Relaxed structures: NbWGeSi3

One point defect at a time was put into NbWGeSi3: Ge vacancy; W-on-Nb antisite; N interstitial. The perfect cell has 24 atoms. Its lattice was held, and the atoms relaxed.

A neutral Ge vacancy in NbWGeSi3 (P4mm), 24-atom cell, relaxed in r2SCAN:
{"group": "I4mm", "cell": {"a": 6.522, "c": 16.217}, "sites": [["Ge", "2a", 0, 0, 0.6645], ["Ge", "4b", 0, 0.5, 0.1646], ["Nb", "8c", 0.2499, 0.2499, 0.7525], ["Si", "2a", 0, 0, 0.3359], ["Si", "2a", 0, 0, 0.8399], ["Si", "4b", 0, 0.5, 0.3382], ["Si", "8c", 0.2454, 0.2454, 0.079], ["Si", "8c", 0.2484, 0.2484, 0.4184], ["W", "2a", 0, 0, 0.4991], ["W", "2a", 0, 0, 0.9967], ["W", "4b", 0, 0.5, 0.4966]]}

A neutral Ge vacancy in NbWGeSi3 (P4mm), 24-atom cell, relaxed in PBEsol:
{"group": "I4mm", "cell": {"a": 6.494, "c": 16.206}, "sites": [["Ge", "2a", 0, 0, 0.6646], ["Ge", "4b", 0, 0.5, 0.1648], ["Nb", "8c", 0.2497, 0.2497, 0.2524], ["Si", "2a", 0, 0, 0.3356], ["Si", "2a", 0, 0, 0.8387], ["Si", "4b", 0, 0.5, 0.3377], ["Si", "8c", 0.2444, 0.2444, 0.0799], ["Si", "8c", 0.2483, 0.2483, 0.4181], ["W", "2a", 0, 0, 0.4993], ["W", "2a", 0, 0, 0.9964], ["W", "4b", 0, 0.5, 0.4967]]}

A neutral W-on-Nb antisite in NbWGeSi3 (P4mm), 24-atom cell, relaxed in r2SCAN:
{"group": "I4mm", "cell": {"a": 6.522, "c": 16.217}, "sites": [["Ge", "8c", 0.2482, 0.2482, 0.4164], ["Nb", "2a", 0, 0, 0.0025], ["Nb", "4b", 0, 0.5, 0.0025], ["Si", "2a", 0, 0, 0.1679], ["Si", "2a", 0, 0, 0.3278], ["Si", "2a", 0, 0, 0.6679], ["Si", "2a", 0, 0, 0.8279], ["Si", "4b", 0, 0.5, 0.1679], ["Si", "4b", 0, 0.5, 0.3281], ["Si", "8c", 0.2476, 0.2476, 0.5862], ["W", "2a", 0, 0, 0.5042], ["W", "8c", 0.2499, 0.2499, 0.2486]]}

A neutral W-on-Nb antisite in NbWGeSi3 (P4mm), 24-atom cell, relaxed in PBEsol:
{"group": "I4mm", "cell": {"a": 6.494, "c": 16.206}, "sites": [["Ge", "8c", 0.2485, 0.2485, 0.4164], ["Nb", "2a", 0, 0, 0.0024], ["Nb", "4b", 0, 0.5, 0.0023], ["Si", "2a", 0, 0, 0.1676], ["Si", "2a", 0, 0, 0.3283], ["Si", "2a", 0, 0, 0.6677], ["Si", "2a", 0, 0, 0.8285], ["Si", "4b", 0, 0.5, 0.1676], ["Si", "4b", 0, 0.5, 0.3287], ["Si", "8c", 0.248, 0.248, 0.586], ["W", "2a", 0, 0, 0.504], ["W", "8c", 0.2499, 0.2499, 0.2487]]}

A neutral N interstitial in NbWGeSi3 (P4mm), 24-atom cell, relaxed in r2SCAN:
{"group": "Imm2", "cell": {"a": 6.522, "b": 6.522, "c": 16.217}, "sites": [["Ge", "4d", 0, 0.243, 0.6775], ["Ge", "4d", 0, 0.2675, 0.1838], ["N", "2a", 0, 0, 0.07], ["Nb", "4c", 0.2458, 0, 0.7655], ["Nb", "4c", 0.2475, 0, 0.2605], ["Si", "4c", 0.2366, 0.5, 0.5954], ["Si", "4c", 0.243, 0.5, 0.4258], ["Si", "4c", 0.2458, 0, 0.4264], ["Si", "4c", 0.2496, 0, 0.588], ["Si", "4d", 0, 0.2484, 0.3475], ["Si", "4d", 0, 0.253, 0.8464], ["W", "4d", 0, 0.2523, 0.51], ["W", "4d", 0, 0.2651, 0.0024]]}

A neutral N interstitial in NbWGeSi3 (P4mm), 24-atom cell, relaxed in PBEsol:
{"group": "Imm2", "cell": {"a": 6.494, "b": 6.494, "c": 16.206}, "sites": [["Ge", "4d", 0, 0.2426, 0.678], ["Ge", "4d", 0, 0.2663, 0.1827], ["N", "2a", 0, 0, 0.0685], ["Nb", "4c", 0.2463, 0, 0.7654], ["Nb", "4c", 0.2474, 0, 0.2606], ["Si", "4c", 0.2352, 0.5, 0.596], ["Si", "4c", 0.2447, 0.5, 0.426], ["Si", "4c", 0.245, 0, 0.4259], ["Si", "4c", 0.2487, 0, 0.5889], ["Si", "4d", 0, 0.249, 0.3471], ["Si", "4d", 0, 0.253, 0.8464], ["W", "4d", 0, 0.2521, 0.51], ["W", "4d", 0, 0.2669, 0.0029]]}
